Relaxed structures: InAl3O6

One point defect at a time was put into InAl3O6: O vacancy (4-fold site); O vacancy (3-fold site). The perfect cell has 40 atoms. Its lattice was held, and the atoms relaxed.

A neutral O vacancy (4-fold site) in InAl3O6 (R3), 40-atom cell, relaxed in PBE (VASP):
39
Lattice="-5.0052 2.8898 -4.4873 5.0052 2.8898 -4.4873 0 -5.7795 -4.4873" pbc="T T T"
Al 0.085 0.05 -11.498
O 0.909 -1.14 -10.114
O -1.423 -0.244 -10.09
O 0.573 1.331 -10.086
Al 2.502 -1.411 -9.196
Al -0.02 2.85 -9.178
Al -2.507 -1.447 -9.078
Al 0.005 -0.02 -8.77
O -3.349 -2.786 -7.977
O -0.894 -1.517 -7.986
O 4.099 -1.5 -7.956
O -3.279 -0.002 -7.999
O -0.744 4.291 -7.95
O 1.633 -2.811 -7.949
O 1.752 -0.049 -7.948
O -0.86 1.491 -7.922
O 1.593 2.83 -7.936
Al -0.059 -2.895 -7.052
Al -2.568 1.474 -7.124
Al 2.491 1.417 -7.015
In 2.503 -1.5 -6.309
In -0.022 2.902 -6.28
In -2.274 -1.074 -5.957
O 0.902 -4.034 -5.617
O -1.431 -3.085 -5.637
O 0.535 -1.534 -5.596
O 3.368 0.287 -5.589
O -3.916 1.194 -5.604
O 1.035 1.225 -5.603
O -1.971 2.646 -5.616
O 3.013 2.777 -5.598
Al 0.064 -0.026 -4.603
Al -0.002 -2.909 -4.282
Al -2.58 1.492 -4.19
Al 2.509 1.471 -4.25
O -0.81 1.339 -3.51
O -0.82 -1.377 -3.416
O 1.578 -0.007 -3.441
In -0.011 -0.013 -1.717

A neutral O vacancy (3-fold site) in InAl3O6 (R3), 40-atom cell, relaxed in PBE (VASP):
39
Lattice="-5.0052 2.8898 -4.4873 5.0052 2.8898 -4.4873 0 -5.7795 -4.4873" pbc="T T T"
Al -0.009 -0.032 -11.51
O 0.828 -1.248 -10.121
O -1.444 -0.186 -10.027
O 0.509 1.327 -9.985
Al 2.463 -1.482 -9.194
Al 0.045 2.963 -9.204
Al -2.518 -1.415 -9.105
Al 0.043 -0.133 -8.802
O 1.735 -0.052 -7.951
O 1.653 2.865 -7.998
O -0.765 4.379 -8.01
O -3.345 -2.78 -7.864
O 1.67 -2.797 -7.924
O -0.912 -1.469 -7.884
O 4.101 -1.49 -7.91
O -3.265 -0.026 -7.893
Al 0.009 -2.87 -7.013
Al -2.575 1.466 -6.959
Al 2.492 1.467 -7.037
In -0.158 2.691 -6.51
In 2.506 -1.436 -6.284
In -2.512 -1.432 -6.216
O 0.888 -3.999 -5.56
O -1.449 -3.108 -5.578
O 0.534 -1.547 -5.578
O -1.599 0.343 -5.591
O 3.418 0.293 -5.573
O 1.102 1.224 -5.588
O -3.933 1.276 -5.614
O 3.024 2.783 -5.623
O -2.018 2.829 -5.49
Al 0.014 0.008 -4.669
Al 2.497 1.452 -4.269
Al -0.023 -2.889 -4.237
Al -2.471 1.494 -4.211
O -0.843 -1.353 -3.442
O 1.596 -0.033 -3.428
O -0.734 1.421 -3.429
In -0.017 0.046 -1.778
